Crystal record: InNbCGe (R3m)

InNbCGe was modelled from GaVCGe (R3m; itself made from SiGe by substitution) by replacing V by Nb, then replacing Ga by In.

Method
VASP relaxed the cell in PBE, with PBE PAW potentials (C, Ge_d, Nb_sv, In_d), a 520 eV cutoff, Gaussian smearing of 0.1 eV. A copy was also relaxed with the machine-learned potential PET-MAD-S 1.6.

Computing times, on virtual CPUs of a shared server
Method | k-points | One run
PBE (VASP) | 13×13×13 | 4.5 min on 1 CPU
PET-MAD-S 1.6 | n/a | under 1 s on 1 CPU
One run is the wall time to compute the 4-atom cell from scratch, at fixed geometry with those k-points, plus any analysis of its bands, orbitals and charges, which differs between methods.

A machine-learned potential finds that this structure, once disturbed, distorts and gains at least 149 meV per atom. The density of states is a broadened average over interpolated bands, and can be 20% or more from the value at the Fermi level itself. The formation energy's elemental references include diamond-cubic C. The Fermi velocity is from interpolated bands, which at times puts it 10 to 20% too low.

Structure
The crystal is trigonal (R3m). Its primitive cell in POSCAR format:
InNbCGe
1.0
1.6377 2.8367 0
-1.6377 2.8367 0
0 -1.8911 8.447
C Nb In Ge
1 1 1 1
Direct
0.1282 0.1282 0.3847
0.4921 0.4921 0.4764
0.0313 0.0313 0.0938
0.5984 0.5984 0.7952

Properties
Formation energy (eV/atom): PBE gives 0.355, PET-MAD-S 1.6 gives 0.353
Volume per atom (Å³): PBE gives 19.62, PET-MAD-S 1.6 gives 19.26
Bulk modulus (GPa): PET-MAD-S 1.6 gives 101
Density of states at E_F (states/eV per atom): PBE gives 0.46
Mean Fermi velocity (10⁵ m/s): PBE gives 5.5

It has no band gap in PBE, and the states at the Fermi level are mainly Nb d and Ge p.

Stability
At 0 K, PET-MAD-S 1.6 finds it unstable, with imaginary vibration in a supercell of 64 atoms (down to 70i cm⁻¹). In PBE it is unstable against its elements.